Relaxed structures: BaO

In BaO, a fraction x of the O atoms was replaced by S. Every composition used one cell of 8 atoms with 4 of these sites, and the atoms and the lattice relaxed.

BaO (Fm-3m), relaxed in PBE+D3(BJ) (CP2K):
{"group": "Fm-3m", "cell": {"a": 5.597}, "sites": [["Ba", "4a", 0, 0, 0], ["O", "4b", 0, 0, 0.5]]}

Ba2SO (P4/mmm), relaxed in PBE+D3(BJ) (CP2K):
{"group": "P4/mmm", "cell": {"a": 4.304, "c": 6.097}, "sites": [["Ba", "1a", 0, 0, 0], ["Ba", "1d", 0.5, 0.5, 0.5], ["O", "1c", 0.5, 0.5, 0], ["S", "1b", 0, 0, 0.5]]}

BaS (Fm-3m), relaxed in PBE+D3(BJ) (CP2K):
{"group": "Fm-3m", "cell": {"a": 6.417}, "sites": [["Ba", "4a", 0, 0, 0], ["S", "4b", 0, 0, 0.5]]}
